Relaxed structures: Be3CdS2Te2

One point defect at a time was put into Be3CdS2Te2: Cd vacancy; Cd-on-Te antisite (site 1 of 2); Te vacancy (site 2 of 2). The perfect cell has 32 atoms. Its lattice was held, and the atoms relaxed.

A neutral Cd vacancy in Be3CdS2Te2 (R3m), 32-atom cell, spin-polarized, relaxed in PBE:
{"group": "R3m", "cell": {"a": 7.836, "c": 38.64}, "sites": [["Be", "3a", 0, 0, 0.2544], ["Be", "3a", 0, 0, 0.4989], ["Be", "3a", 0, 0, 0.7452], ["Be", "9b", 0.0001, 0.5, 0.4998], ["Be", "9b", 0.0019, 0.5009, 0.743], ["Be", "9b", 0.1748, 0.3497, 0.5874], ["Cd", "9b", 0.0138, 0.5069, 0.0013], ["S", "3a", 0, 0, 0.6931], ["S", "3a", 0, 0, 0.9329], ["S", "9b", 0.0044, 0.5022, 0.9343], ["S", "9b", 0.031, 0.5155, 0.6919], ["Te", "3a", 0, 0, 0.1893], ["Te", "3a", 0, 0, 0.4356], ["Te", "9b", 0.0011, 0.5005, 0.189], ["Te", "9b", 0.1669, 0.3338, 0.7703]]}

A neutral Cd-on-Te antisite (site 1 of 2) in Be3CdS2Te2 (R3m), 32-atom cell, relaxed in PBE:
{"group": "R3m", "cell": {"a": 7.836, "c": 38.64}, "sites": [["Be", "3a", 0, 0, 0.2536], ["Be", "3a", 0, 0, 0.4996], ["Be", "3a", 0, 0, 0.7461], ["Be", "9b", 0.0253, 0.5127, 0.4985], ["Be", "9b", 0.1671, 0.3341, 0.0809], ["Be", "9b", 0.1678, 0.3356, 0.5857], ["Cd", "3a", 0, 0, 0.1877], ["Cd", "3a", 0, 0, 0.9999], ["Cd", "9b", 0.0005, 0.5002, 0.9988], ["S", "3a", 0, 0, 0.6929], ["S", "3a", 0, 0, 0.9337], ["S", "9b", 0.0031, 0.5016, 0.9327], ["S", "9b", 0.1672, 0.3344, 0.0273], ["Te", "3a", 0, 0, 0.437], ["Te", "9b", 0.0011, 0.5005, 0.4368], ["Te", "9b", 0.0025, 0.5013, 0.1892]]}

A neutral Te vacancy (site 2 of 2) in Be3CdS2Te2 (R3m), 32-atom cell, relaxed in PBE:
{"group": "R3m", "cell": {"a": 7.836, "c": 38.64}, "sites": [["Be", "3a", 0, 0, 0.2472], ["Be", "3a", 0, 0, 0.7515], ["Be", "3a", 0, 0, 0.9938], ["Be", "9b", 0.0012, 0.5006, 0], ["Be", "9b", 0.0019, 0.501, 0.7509], ["Be", "9b", 0.1678, 0.3356, 0.582], ["Cd", "3a", 0, 0, 0.5004], ["Cd", "9b", 0.0015, 0.5008, 0.4993], ["S", "3a", 0, 0, 0.1935], ["S", "3a", 0, 0, 0.433], ["S", "9b", 0.1667, 0.3335, 0.7665], ["S", "9b", 0.1688, 0.3375, 0.5289], ["Te", "3a", 0, 0, 0.6884], ["Te", "9b", 0.0017, 0.5009, 0.9372], ["Te", "9b", 0.0057, 0.5028, 0.687]]}
